Hf3Pt (Pm-3n)

This crystal was modelled from Nb3Pt (Pm-3n) by replacing Nb by Hf.

Method
The geometry is from r2SCAN (VASP, 450 eV cutoff) under symmetry constraints. Values from the hybrid HSE06 (VASP) and PBEsol (VASP) follow a separate relaxation.

Computing times, on virtual CPUs of a shared Intel Xeon server
Method | k-points | One run
r2SCAN (VASP) | 8×8×8 | not given
r2SCAN (GPAW) | 8×8×8 | 11 min on 8 CPUs
PBEsol (VASP) | 8×8×8 | not given
r2SCAN-L (VASP) | 8×8×8 | not given
TPSS (VASP) | 8×8×8 | not given
sX-LDA (VASP) | 6×6×6 | not given
HSE06 (VASP) | 6×6×6 | not given
One run is the wall time to compute the 8-atom cell from scratch, at fixed geometry with those k-points, plus any analysis of its bands, orbitals and charges, which differs between methods. sX-LDA (VASP) takes its exact exchange from every second k-point along each axis. HSE06 (VASP) takes its exact exchange from every second k-point along each axis.

r2SCAN: This metal's shear constants change too much with the k-mesh or smearing to give. HSE06 tends to make a metal's bands too wide and its moments too large, so a GGA is often nearer to measurement. The density of states is a broadened average over interpolated bands, and can be 20% or more from the value at the Fermi level itself.

Structure
The crystal is cubic (Pm-3n). Its primitive cell in JSON:
{"lattice_angstrom": [[5.3691, 0.0, 0.0], [0.0, 5.3691, 0.0], [0.0, 0.0, 5.3691]], "species": ["Hf", "Hf", "Hf", "Hf", "Hf", "Hf", "Pt", "Pt"], "fractional": [[0.25, 0.0, 0.5], [0.75, 0.0, 0.5], [0.5, 0.75, 0.0], [0.5, 0.25, 0.0], [0.0, 0.5, 0.75], [0.0, 0.5, 0.25], [0.0, 0.0, 0.0], [0.5, 0.5, 0.5]]}

Stability
At 0 K, PBEsol finds no imaginary vibration at the zone centre.

Properties
Formation energy (eV/atom): r2SCAN gives −0.577, HSE06 gives −0.579, PBEsol gives −0.562
Volume per atom (Å³): r2SCAN gives 19.35, HSE06 gives 19.30, PBEsol gives 18.91
Bulk modulus (GPa): r2SCAN gives 156, PBEsol gives 159
Density of states at E_F (states/eV per atom): r2SCAN gives 1.06, HSE06 gives 0.69, PBEsol gives 1.09

It has no band gap in r2SCAN, and the states at the Fermi level are mainly Hf d. It has none in sX-LDA or HSE06 either.